Relaxed structures: Y3TaO7

In Y3TaO7, one Ta atom in 4 was replaced by Mo or Hf. All runs used one cell of 44 atoms, in which the atoms and the lattice relaxed.

Y3TaO7 (Cmcm), relaxed in r2SCAN+rVV10:
{"group": "Cmcm", "cell": {"a": 7.38, "b": 10.461, "c": 7.451}, "sites": [["O", "4c", 0, 0.1292, 0.75], ["O", "4c", 0, 0.1376, 0.25], ["O", "4c", 0, 0.4337, 0.25], ["O", "16h", 0.1973, 0.3754, 0.5321], ["Ta", "4b", 0, 0.5, 0], ["Y", "4a", 0, 0, 0], ["Y", "8g", 0.2328, 0.2672, 0.25]]}

Mo substituting for Ta in Y3TaO7 (Cmcm), 1 in 4, spin-polarized, relaxed in r2SCAN:
{"group": "C2/m", "cell": {"a": 18.204, "b": 7.398, "c": 10.472, "beta": 124.98}, "sites": [["Mo", "2c", 0, 0, 0.5], ["O", "4i", 0.1241, 0.5, 0.4862], ["O", "4i", 0.1247, 0, 0.6939], ["O", "4i", 0.1249, 0, 0.2545], ["O", "4i", 0.125, 0, 0.988], ["O", "4i", 0.125, 0.5, 0.7542], ["O", "4i", 0.1252, 0.5, 0.1905], ["O", "8j", 0.0152, 0.1961, 0.3928], ["O", "8j", 0.0156, 0.303, 0.8904], ["O", "8j", 0.2338, 0.197, 0.6091], ["O", "8j", 0.234, 0.3026, 0.1096], ["Ta", "2b", 0, 0.5, 0], ["Ta", "4i", 0.2488, 0, 0.7492], ["Y", "2a", 0, 0, 0], ["Y", "2d", 0, 0.5, 0.5], ["Y", "4i", 0.2498, 0, 0.2494], ["Y", "8j", 0.125, 0.2669, 0.3581], ["Y", "8j", 0.1252, 0.2324, 0.8579]]}

Mo substituting for Ta in Y3TaO7 (Cmcm), 1 in 4, spin-polarized, relaxed in PBEsol:
{"group": "C2/m", "cell": {"a": 18.117, "b": 7.348, "c": 10.415, "beta": 124.95}, "sites": [["Mo", "2b", 0, 0.5, 0], ["O", "4i", 0.124, 0, 0.9866], ["O", "4i", 0.1245, 0.5, 0.195], ["O", "4i", 0.1248, 0.5, 0.7544], ["O", "4i", 0.125, 0, 0.2542], ["O", "4i", 0.1251, 0.5, 0.4886], ["O", "4i", 0.1252, 0, 0.6923], ["O", "8j", 0.0153, 0.3028, 0.8927], ["O", "8j", 0.0158, 0.1985, 0.3903], ["O", "8j", 0.2338, 0.3012, 0.1089], ["O", "8j", 0.2339, 0.1987, 0.6091], ["Ta", "2c", 0, 0, 0.5], ["Ta", "4i", 0.2487, 0.5, 0.249], ["Y", "2a", 0, 0, 0], ["Y", "2d", 0, 0.5, 0.5], ["Y", "4i", 0.2498, 0.5, 0.7495], ["Y", "8j", 0.125, 0.2327, 0.8575], ["Y", "8j", 0.1253, 0.2681, 0.3574]]}

Mo substituting for Ta in Y3TaO7 (Cmcm), 1 in 4, spin-polarized, relaxed in r2SCAN+rVV10:
{"group": "C2/m", "cell": {"a": 18.163, "b": 7.374, "c": 10.446, "beta": 124.97}, "sites": [["Mo", "2b", 0, 0.5, 0], ["O", "4i", 0.1241, 0, 0.9865], ["O", "4i", 0.1247, 0.5, 0.1942], ["O", "4i", 0.1249, 0.5, 0.7546], ["O", "4i", 0.125, 0, 0.2544], ["O", "4i", 0.125, 0.5, 0.4883], ["O", "4i", 0.1252, 0, 0.691], ["O", "8j", 0.0152, 0.3033, 0.8928], ["O", "8j", 0.0156, 0.1976, 0.3905], ["O", "8j", 0.2338, 0.3024, 0.1091], ["O", "8j", 0.234, 0.1979, 0.6095], ["Ta", "2c", 0, 0, 0.5], ["Ta", "4i", 0.2488, 0.5, 0.2491], ["Y", "2a", 0, 0, 0], ["Y", "2d", 0, 0.5, 0.5], ["Y", "4i", 0.2498, 0.5, 0.7495], ["Y", "8j", 0.125, 0.233, 0.8578], ["Y", "8j", 0.1252, 0.2677, 0.3578]]}

Hf substituting for Ta in Y3TaO7 (Cmcm), 1 in 4, spin-polarized, relaxed in r2SCAN:
{"group": "C2/m", "cell": {"a": 18.247, "b": 7.392, "c": 10.537, "beta": 124.98}, "sites": [["Hf", "2b", 0, 0.5, 0], ["O", "4i", 0.1237, 0.5, 0.4866], ["O", "4i", 0.1245, 0.5, 0.754], ["O", "4i", 0.1248, 0, 0.6911], ["O", "4i", 0.1272, 0, 0.2563], ["O", "4i", 0.1276, 0.5, 0.2013], ["O", "4i", 0.1292, 0, 0.9929], ["O", "8j", 0.0148, 0.2892, 0.8874], ["O", "8j", 0.0166, 0.1977, 0.3933], ["O", "8j", 0.2322, 0.2008, 0.6095], ["O", "8j", 0.2326, 0.3061, 0.1075], ["Ta", "2c", 0, 0, 0.5], ["Ta", "4i", 0.2492, 0.5, 0.2508], ["Y", "2a", 0, 0, 0], ["Y", "2d", 0, 0.5, 0.5], ["Y", "4i", 0.2483, 0.5, 0.7452], ["Y", "8j", 0.1239, 0.2662, 0.3554], ["Y", "8j", 0.1244, 0.2333, 0.8572]]}

Hf substituting for Ta in Y3TaO7 (Cmcm), 1 in 4, spin-polarized, relaxed in PBEsol:
{"group": "C2/m", "cell": {"a": 18.156, "b": 7.346, "c": 10.472, "beta": 124.92}, "sites": [["Hf", "2b", 0, 0.5, 0], ["O", "4i", 0.1237, 0.5, 0.4872], ["O", "4i", 0.1245, 0.5, 0.7541], ["O", "4i", 0.1247, 0, 0.6928], ["O", "4i", 0.1273, 0, 0.2562], ["O", "4i", 0.1275, 0.5, 0.2025], ["O", "4i", 0.1291, 0, 0.9931], ["O", "8j", 0.0144, 0.2878, 0.8869], ["O", "8j", 0.0168, 0.1993, 0.3933], ["O", "8j", 0.2321, 0.2021, 0.6092], ["O", "8j", 0.2326, 0.3045, 0.1073], ["Ta", "2c", 0, 0, 0.5], ["Ta", "4i", 0.2493, 0.5, 0.2506], ["Y", "2a", 0, 0, 0], ["Y", "2d", 0, 0.5, 0.5], ["Y", "4i", 0.2486, 0.5, 0.7466], ["Y", "8j", 0.1242, 0.2666, 0.3551], ["Y", "8j", 0.1243, 0.2327, 0.857]]}

Hf substituting for Ta in Y3TaO7 (Cmcm), 1 in 4, spin-polarized, relaxed in r2SCAN+rVV10:
{"group": "C2/m", "cell": {"a": 18.204, "b": 7.367, "c": 10.511, "beta": 124.97}, "sites": [["Hf", "2c", 0, 0, 0.5], ["O", "4i", 0.1237, 0, 0.9869], ["O", "4i", 0.1245, 0, 0.2541], ["O", "4i", 0.1248, 0.5, 0.1915], ["O", "4i", 0.1271, 0.5, 0.7562], ["O", "4i", 0.1275, 0, 0.7016], ["O", "4i", 0.1292, 0.5, 0.4932], ["O", "8j", 0.015, 0.2113, 0.3876], ["O", "8j", 0.0166, 0.3018, 0.8933], ["O", "8j", 0.2322, 0.2987, 0.1094], ["O", "8j", 0.2325, 0.1946, 0.6074], ["Ta", "2b", 0, 0.5, 0], ["Ta", "4i", 0.2492, 0, 0.7508], ["Y", "2a", 0, 0, 0], ["Y", "2d", 0, 0.5, 0.5], ["Y", "4i", 0.2483, 0, 0.2451], ["Y", "8j", 0.124, 0.2337, 0.8553], ["Y", "8j", 0.1245, 0.2667, 0.3569]]}
